Relaxed structures: LiNi2Si

In LiNi2Si, one Si atom in 8 was replaced by Ga, Ge or Sb. All runs used one cell of 32 atoms, in which the atoms and the lattice relaxed.

LiNi2Si (Fm-3m), relaxed in r2SCAN:
{"group": "Fm-3m", "cell": {"a": 5.485}, "sites": [["Li", "4a", 0, 0, 0], ["Ni", "8c", 0.25, 0.25, 0.25], ["Si", "4b", 0, 0, 0.5]]}

LiNi2Si (Fm-3m), relaxed in r2SCAN+SOC:
{"group": "Fm-3m", "cell": {"a": 5.485}, "sites": [["Li", "4a", 0, 0, 0], ["Ni", "8c", 0.25, 0.25, 0.25], ["Si", "4b", 0, 0, 0.5]]}

LiNi2Si (Fm-3m), relaxed in HSE06:
{"group": "Fm-3m", "cell": {"a": 5.483}, "sites": [["Li", "4a", 0, 0, 0], ["Ni", "8c", 0.25, 0.25, 0.25], ["Si", "4b", 0, 0, 0.5]]}

Ga substituting for Si in LiNi2Si (Fm-3m), 1 in 8, relaxed in r2SCAN:
{"group": "Fm-3m", "cell": {"a": 11.007}, "sites": [["Ga", "4b", 0, 0, 0.5], ["Li", "8c", 0.25, 0.25, 0.25], ["Li", "24e", 0, 0, 0.2513], ["Ni", "32f", 0.1245, 0.1245, 0.1245], ["Ni", "32f", 0.1284, 0.1284, 0.3716], ["Si", "4a", 0, 0, 0], ["Si", "24d", 0, 0.25, 0.25]]}

Ga substituting for Si in LiNi2Si (Fm-3m), 1 in 8, relaxed in PBEsol:
{"group": "Fm-3m", "cell": {"a": 10.987}, "sites": [["Ga", "4b", 0, 0, 0.5], ["Li", "8c", 0.25, 0.25, 0.25], ["Li", "24e", 0, 0, 0.2514], ["Ni", "32f", 0.1245, 0.1245, 0.1245], ["Ni", "32f", 0.1282, 0.1282, 0.3718], ["Si", "4a", 0, 0, 0], ["Si", "24d", 0, 0.25, 0.25]]}

Ga substituting for Si in LiNi2Si (Fm-3m), 1 in 8, relaxed in r2SCAN+SOC:
{"group": "Fm-3m", "cell": {"a": 11.007}, "sites": [["Ga", "4b", 0, 0, 0.5], ["Li", "8c", 0.25, 0.25, 0.25], ["Li", "24e", 0, 0, 0.2513], ["Ni", "32f", 0.1245, 0.1245, 0.1245], ["Ni", "32f", 0.1284, 0.1284, 0.3716], ["Si", "4a", 0, 0, 0], ["Si", "24d", 0, 0.25, 0.25]]}

Ga substituting for Si in LiNi2Si (Fm-3m), 1 in 8, relaxed in HSE06:
{"group": "Fm-3m", "cell": {"a": 11.007}, "sites": [["Ga", "4b", 0, 0, 0.5], ["Li", "8c", 0.25, 0.25, 0.25], ["Li", "24e", 0, 0, 0.2518], ["Ni", "32f", 0.1241, 0.1241, 0.1241], ["Ni", "32f", 0.129, 0.129, 0.371], ["Si", "4a", 0, 0, 0], ["Si", "24d", 0, 0.25, 0.25]]}

Ge substituting for Si in LiNi2Si (Fm-3m), 1 in 8, relaxed in r2SCAN:
{"group": "Fm-3m", "cell": {"a": 11.004}, "sites": [["Ge", "4b", 0, 0, 0.5], ["Li", "8c", 0.25, 0.25, 0.25], ["Li", "24e", 0, 0, 0.2505], ["Ni", "32f", 0.1247, 0.1247, 0.1247], ["Ni", "32f", 0.1273, 0.1273, 0.3727], ["Si", "4a", 0, 0, 0], ["Si", "24d", 0, 0.25, 0.25]]}

Ge substituting for Si in LiNi2Si (Fm-3m), 1 in 8, relaxed in PBEsol:
{"group": "Fm-3m", "cell": {"a": 10.983}, "sites": [["Ge", "4b", 0, 0, 0.5], ["Li", "8c", 0.25, 0.25, 0.25], ["Li", "24e", 0, 0, 0.2506], ["Ni", "32f", 0.1247, 0.1247, 0.1247], ["Ni", "32f", 0.1272, 0.1272, 0.3728], ["Si", "4a", 0, 0, 0], ["Si", "24d", 0, 0.25, 0.25]]}

Ge substituting for Si in LiNi2Si (Fm-3m), 1 in 8, relaxed in r2SCAN+SOC:
{"group": "Fm-3m", "cell": {"a": 11.004}, "sites": [["Ge", "4b", 0, 0, 0.5], ["Li", "8c", 0.25, 0.25, 0.25], ["Li", "24e", 0, 0, 0.2505], ["Ni", "32f", 0.1247, 0.1247, 0.1247], ["Ni", "32f", 0.1273, 0.1273, 0.3727], ["Si", "4a", 0, 0, 0], ["Si", "24d", 0, 0.25, 0.25]]}

Ge substituting for Si in LiNi2Si (Fm-3m), 1 in 8, relaxed in HSE06:
{"group": "Fm-3m", "cell": {"a": 10.999}, "sites": [["Ge", "4b", 0, 0, 0.5], ["Li", "8c", 0.25, 0.25, 0.25], ["Li", "24e", 0, 0, 0.2508], ["Ni", "32f", 0.1245, 0.1245, 0.1245], ["Ni", "32f", 0.1275, 0.1275, 0.3725], ["Si", "4a", 0, 0, 0], ["Si", "24d", 0, 0.25, 0.25]]}

Sb substituting for Si in LiNi2Si (Fm-3m), 1 in 8, relaxed in r2SCAN:
{"group": "Fm-3m", "cell": {"a": 11.092}, "sites": [["Li", "8c", 0.25, 0.25, 0.25], ["Li", "24e", 0, 0, 0.2505], ["Ni", "32f", 0.1241, 0.1241, 0.1241], ["Ni", "32f", 0.1316, 0.1316, 0.3684], ["Sb", "4b", 0, 0, 0.5], ["Si", "4a", 0, 0, 0], ["Si", "24d", 0, 0.25, 0.25]]}

Sb substituting for Si in LiNi2Si (Fm-3m), 1 in 8, relaxed in PBEsol:
{"group": "Fm-3m", "cell": {"a": 11.068}, "sites": [["Li", "8c", 0.25, 0.25, 0.25], ["Li", "24e", 0, 0, 0.2508], ["Ni", "32f", 0.1241, 0.1241, 0.1241], ["Ni", "32f", 0.1314, 0.1314, 0.3686], ["Sb", "4b", 0, 0, 0.5], ["Si", "4a", 0, 0, 0], ["Si", "24d", 0, 0.25, 0.25]]}

Sb substituting for Si in LiNi2Si (Fm-3m), 1 in 8, relaxed in r2SCAN+SOC:
{"group": "Fm-3m", "cell": {"a": 11.092}, "sites": [["Li", "8c", 0.25, 0.25, 0.25], ["Li", "24e", 0, 0, 0.2505], ["Ni", "32f", 0.1241, 0.1241, 0.1241], ["Ni", "32f", 0.1316, 0.1316, 0.3684], ["Sb", "4b", 0, 0, 0.5], ["Si", "4a", 0, 0, 0], ["Si", "24d", 0, 0.25, 0.25]]}

Sb substituting for Si in LiNi2Si (Fm-3m), 1 in 8, relaxed in HSE06:
{"group": "Fm-3m", "cell": {"a": 11.085}, "sites": [["Li", "8c", 0.25, 0.25, 0.25], ["Li", "24e", 0, 0, 0.2526], ["Ni", "32f", 0.1231, 0.1231, 0.1231], ["Ni", "32f", 0.1325, 0.1325, 0.3675], ["Sb", "4b", 0, 0, 0.5], ["Si", "4a", 0, 0, 0], ["Si", "24d", 0, 0.25, 0.25]]}
